Monoclinic NaLi3Ge8N12 from first principles

This crystal was built from LiSi2N3 (Cmc21) by replacing Si by Ge, then replacing 25% of the Li by Na in an ordered pattern.

Structure relaxed by PBEsol in the program VASP. Also run on that structure: the hybrid PBEsol0 (VASP). Relaxed separately: the machine-learned potential PET-OMat-S.

Computing times, on virtual CPUs of a shared server
Method | k-points | One run
PBEsol (VASP) | 4×4×4 | 3.7 min on 6 CPUs
PBEsol0 (VASP) | 2×2×2 | 8.9 min on 8 CPUs
PET-OMat-S | n/a | under 1 s on 1 CPU
One run is the wall time to compute the 24-atom cell from scratch, at fixed geometry with those k-points, plus any analysis of its bands, orbitals and charges, which differs between methods.

Property | Method and value
Band gap (eV) | PBEsol gives 2.69, PBEsol0 gives 4.86
Formation energy (eV/atom) | PBEsol gives −0.435, PET-OMat-S gives −0.347
Volume per atom (Å³) | PBEsol gives 11.42, PET-OMat-S gives 11.74
Bulk modulus (GPa) | PET-OMat-S gives 123

In PBEsol the gap is indirect; the valence edge is mainly N p; the conduction edge is mainly N s and Ge s.

At 0 K, PET-OMat-S finds no imaginary vibration in a supercell of 48 atoms. Its PBEsol energy of mixing from LiGe2N3 and NaGe2N3 in the Cmc21 structure is +11 meV/atom.

Monoclinic, Cm (No. 8), with a = 11.580 Å, b = 9.661 Å, c = 5.598 Å, β = 118.9°
Na 2a (0.2424, 0, 0.898)
Li 2a (0.7539, 0, 0.412), 2a (0.0004, 0, 0.337), 2a (0.5100, 0, 0.853)
N 4b (0.4403, 0.309, 0.090), 4b (0.4405, 0.188, 0.588), 4b (0.1927, 0.309, 0.550), 4b (0.1863, 0.201, 0.048), 2a (0.1976, 0, 0.459), 2a (0.7099, 0, 0.005), 2a (0.4688, 0, 0.172), 2a (0.9617, 0, 0.668)
Ge 4b (0.2572, 0.337, 0.925), 4b (0.2564, 0.165, 0.419), 4b (0.0093, 0.336, 0.346), 4b (0.0053, 0.166, 0.843)